Computed properties of Mo3TiV2C6 (P3m1)

Mo3TiV2C6 was derived from Ta3TiV2C6 (P3m1; itself made from TaC by substitution) by replacing Ta by Mo.

Method
Structure relaxed by r2SCAN in our DFT code. Relaxed separately: the hybrid HSE06 (our DFT code) and PBEsol (our DFT code).

Computing times, on virtual CPUs of a shared AMD EPYC server
Method | k-points | One run
r2SCAN (our DFT code) | 13×13×2 | 48 s on 1 CPU
r2SCAN (VASP) | 13×13×2 | not given
PBEsol (our DFT code) | 13×13×2 | 24 s on 1 CPU
r2SCAN+SOC (our DFT code) | 13×13×2 | 2.4 min on 1 CPU
HSE06 (our DFT code) | 12×12×2 | 68 s on 6 CPUs
One run is the wall time to compute the 12-atom cell from scratch, at fixed geometry with those k-points, plus any analysis of its bands, orbitals and charges, which differs between methods.

A machine-learned potential finds that this structure, once disturbed, distorts and gains at least 9 meV per atom. The formation energy's elemental references include diamond-cubic C. HSE06 tends to make a metal's bands too wide and its moments too large, so a GGA is often nearer to measurement. The density of states is a broadened average over interpolated bands, and can be 20% or more from the value at the Fermi level itself.

Structure
The crystal is trigonal, P3m1 (No. 156), with a = 3.021 Å, c = 14.931 Å. Its sites are C 1b (1/3, 2/3, 0.9252), 1a (0, 0, 0.7565), 1c (2/3, 1/3, 0.5836), 1b (1/3, 2/3, 0.4117), 1a (0, 0, 0.2399), 1c (2/3, 1/3, 0.0830); Ti 1c (2/3, 1/3, 0.8408); V 1a (0, 0, 0.0048), 1b (1/3, 2/3, 0.1600); Mo 1b (1/3, 2/3, 0.6718), 1a (0, 0, 0.4973), 1c (2/3, 1/3, 0.3254).

Properties
Formation energy (eV/atom): r2SCAN gives −0.330, HSE06 gives −0.276, PBEsol gives −0.306
Volume per atom (Å³): r2SCAN gives 9.83, HSE06 gives 9.60, PBEsol gives 9.64
Bulk modulus (GPa): PBEsol gives 331
Density of states within 0.4 eV of E_F (states/eV per atom): r2SCAN gives 0.52, HSE06 gives 0.41, PBEsol gives 0.52

It has no band gap in r2SCAN, and the states at the Fermi level are mainly Mo d and V d. It has none in HSE06 either.

Stability
At 0 K, PBEsol finds no imaginary vibration at the zone centre, though the machine-learned potential PET-OMAD-S finds it unstable, with imaginary vibration in a supercell of 48 atoms (down to 178i cm⁻¹).